Relaxed structures: In5PAs2Sb2

Films of In5PAs2Sb2 with (100) faces were cut to different thicknesses. Each has the bulk's composition, and bare surfaces. Indices refer to the conventional cell of the ordered crystal (Imm2). The in-plane lattice was held at the bulk's, and all atoms relaxed.

The (100) surface of In5PAs2Sb2 (Imm2), 4.4 Å film, relaxed in r2SCAN:
20
Lattice="6.2453 0 0 0 22.0586 0 0 0 15.1986" pbc="T T F"
Sb 2.881 2.313 5.843
Sb 2.881 19.746 5.843
As 2.892 6.751 6.374
As 2.892 15.307 6.374
P 2.9 11.029 6.687
In 1.72 0 6.951
In 1.76 4.528 7.186
In 1.76 17.53 7.186
In 1.867 8.877 7.544
In 1.867 13.182 7.544
In 4.99 2.152 7.654
In 4.99 19.906 7.654
In 4.883 6.501 8.013
In 4.883 15.558 8.013
In 4.842 11.029 8.248
P 6.023 0 8.512
As 6.015 4.278 8.825
As 6.015 17.781 8.825
Sb 6.003 8.716 9.355
Sb 6.003 13.342 9.355

The (100) surface of In5PAs2Sb2 (Imm2), 4.4 Å film, relaxed in PBEsol:
20
Lattice="6.2131 0 0 0 21.9526 0 0 0 15.1986" pbc="T T F"
Sb 2.862 2.297 5.867
Sb 2.862 19.655 5.867
As 2.875 6.715 6.351
As 2.875 15.238 6.351
P 2.882 10.976 6.643
In 1.711 0 6.992
In 1.753 4.509 7.205
In 1.753 17.443 7.205
In 1.863 8.837 7.53
In 1.863 13.116 7.53
In 4.97 2.14 7.668
In 4.97 19.813 7.668
In 4.859 6.467 7.993
In 4.859 15.486 7.993
In 4.818 10.976 8.206
P 5.989 0 8.555
As 5.982 4.261 8.848
As 5.982 17.691 8.848
Sb 5.968 8.679 9.331
Sb 5.968 13.274 9.331

The (100) surface of In5PAs2Sb2 (Imm2), 6.6 Å film, relaxed in r2SCAN:
30
Lattice="6.2453 0 0 0 22.0586 0 0 0 17.3972" pbc="T T F"
Sb 3.149 2.248 6.145
Sb 3.149 19.81 6.145
As 3.153 6.661 6.285
As 3.153 15.398 6.285
P 3.166 11.029 6.353
In 1.659 0 6.935
In 1.73 4.554 6.914
In 1.909 8.897 6.853
In 1.909 13.162 6.853
In 1.73 17.504 6.914
P 6.031 0 8.699
In 4.507 2.147 8.699
As 6.011 4.4 8.699
In 4.344 6.513 8.699
Sb 6.02 8.803 8.699
In 4.277 11.029 8.699
Sb 6.02 13.255 8.699
In 4.344 15.546 8.699
As 6.011 17.658 8.699
In 4.507 19.912 8.699
In 1.659 0 10.463
In 1.73 4.554 10.483
In 1.909 8.897 10.544
In 1.909 13.162 10.544
In 1.73 17.504 10.483
P 3.166 11.029 11.045
As 3.153 6.661 11.112
As 3.153 15.398 11.112
Sb 3.149 2.248 11.253
Sb 3.149 19.81 11.253

The (100) surface of In5PAs2Sb2 (Imm2), 6.6 Å film, relaxed in PBEsol:
30
Lattice="6.2131 0 0 0 21.9526 0 0 0 17.3972" pbc="T T F"
Sb 3.15 2.237 6.151
Sb 3.15 19.716 6.151
As 3.143 6.632 6.284
P 3.149 10.976 6.35
As 3.143 15.32 6.284
In 1.733 4.529 6.938
In 1.895 8.855 6.88
In 1.895 13.097 6.88
In 1.733 17.423 6.938
In 1.667 0 6.957
P 6.002 0 8.699
In 4.478 2.128 8.699
As 5.972 4.375 8.699
In 4.297 6.472 8.699
Sb 5.965 8.759 8.699
In 4.221 10.976 8.699
Sb 5.965 13.193 8.699
In 4.297 15.48 8.699
As 5.972 17.577 8.699
In 4.478 19.824 8.699
In 1.667 0 10.441
In 1.733 4.529 10.459
In 1.895 8.855 10.518
In 1.895 13.097 10.518
In 1.733 17.423 10.459
P 3.149 10.976 11.047
As 3.143 6.632 11.114
As 3.143 15.32 11.114
Sb 3.15 2.237 11.246
Sb 3.15 19.716 11.246

The (100) surface of In5PAs2Sb2 (Imm2), 8.8 Å film, relaxed in r2SCAN:
40
Lattice="6.2453 0 0 0 22.0586 0 0 0 19.5958" pbc="T T F"
Sb 3.109 2.28 5.992
Sb 3.109 19.779 5.992
As 3.154 6.698 6.301
As 3.154 15.36 6.301
P 3.19 11.029 6.476
In 1.766 0 6.965
In 1.808 4.57 7.017
In 1.808 17.488 7.017
In 1.953 8.906 7.055
In 1.953 13.153 7.055
In 4.655 2.155 8.383
In 4.655 19.903 8.383
P 6.092 0 8.634
In 4.462 6.517 8.604
In 4.462 15.542 8.604
As 6.081 4.399 8.738
In 4.373 11.029 8.746
As 6.081 17.66 8.738
Sb 6.1 8.803 8.884
Sb 6.1 13.256 8.884
Sb 2.977 2.227 10.712
Sb 2.977 19.832 10.712
In 1.25 0 10.849
As 2.959 6.631 10.858
As 2.959 15.428 10.858
In 1.34 4.513 10.991
P 2.969 11.029 10.961
In 1.34 17.546 10.991
In 1.533 8.874 11.213
In 1.533 13.185 11.213
In 5.076 2.123 12.541
In 5.076 19.935 12.541
In 4.93 6.459 12.579
In 4.889 11.029 12.631
In 4.93 15.6 12.579
P 0.067 0 13.12
As 0.032 4.331 13.294
As 0.032 17.728 13.294
Sb 6.231 8.749 13.604
Sb 6.231 13.309 13.604

The (100) surface of In5PAs2Sb2 (Imm2), 8.8 Å film, relaxed in PBEsol:
40
Lattice="6.2131 0 0 0 21.9526 0 0 0 19.5958" pbc="T T F"
Sb 3.093 2.272 6.001
Sb 3.093 19.681 6.001
As 3.144 6.673 6.304
As 3.144 15.279 6.304
P 3.18 10.976 6.489
In 1.772 0 6.994
In 1.81 4.552 7.049
In 1.81 17.401 7.049
In 1.945 8.866 7.095
In 1.945 13.087 7.095
In 4.63 2.141 8.379
In 4.63 19.812 8.379
P 6.056 0 8.638
In 4.431 6.483 8.608
In 4.431 15.47 8.608
As 6.044 4.374 8.749
As 6.044 17.578 8.749
In 4.341 10.976 8.759
Sb 6.061 8.759 8.907
Sb 6.061 13.194 8.907
Sb 2.954 2.218 10.688
Sb 2.954 19.735 10.688
In 1.235 0 10.837
As 2.937 6.602 10.847
As 2.937 15.351 10.847
In 1.325 4.494 10.988
P 2.949 10.976 10.958
In 1.325 17.459 10.988
In 1.523 8.836 11.217
In 1.523 13.117 11.217
In 5.051 2.11 12.501
In 4.917 6.424 12.546
In 4.917 15.528 12.546
In 5.051 19.842 12.501
In 4.878 10.976 12.602
P 0.074 0 13.107
As 0.037 4.303 13.292
As 0.037 17.65 13.292
Sb 6.2 8.705 13.595
Sb 6.2 13.248 13.595
